Relaxed structures: Ba2TiSnO6

In Ba2TiSnO6, every Ti atom was replaced by Zr or Pb. Each began in the structure of Ba2TiSnO6, and the atoms and the lattice relaxed within its symmetry.

Ba2PbSnO6 (Fm-3m), held on the lattice of Ba2TiSnO6, relaxed in PBE (VASP):
{"group": "Fm-3m", "cell": {"a": 8.219}, "sites": [["Ba", "8c", 0.25, 0.25, 0.25], ["O", "24e", 0, 0, 0.2551], ["Pb", "4a", 0, 0, 0], ["Sn", "4b", 0, 0, 0.5]]}
